Relaxed structures: NpSe

Films of NpSe were cut with (001) or (110) faces. Each has the bulk's composition, and bare surfaces. The in-plane lattice was held at the bulk's, and all atoms relaxed.

NpSe (Fm-3m), spin-polarized, relaxed in r2SCAN:
{"group": "Fm-3m", "cell": {"a": 5.873}, "sites": [["Np", "4a", 0, 0, 0], ["Se", "4b", 0, 0, 0.5]]}

The (001) surface of NpSe (Fm-3m), 11.4 Å film, spin-polarized, relaxed in PBEsol:
8
Lattice="4.0231 0 0 0 4.0231 0 0 0 21.5342" pbc="T T F"
Se 0 0 6.268
Np 2.012 2.012 6.692
Np 0 0 9.261
Se 2.012 2.012 9.448
Se 0 0 12.086
Np 2.012 2.012 12.273
Np 0 0 14.843
Se 2.012 2.012 15.266

The (001) surface of NpSe (Fm-3m), 11.4 Å film, spin-polarized, relaxed in r2SCAN:
8
Lattice="4.1524 0 0 0 4.1524 0 0 0 21.5342" pbc="T T F"
Se 0 0 6.084
Np 2.076 2.076 6.569
Np 0 0 9.212
Se 2.076 2.076 9.398
Se 0 0 12.136
Np 2.076 2.076 12.323
Np 0 0 14.965
Se 2.076 2.076 15.45
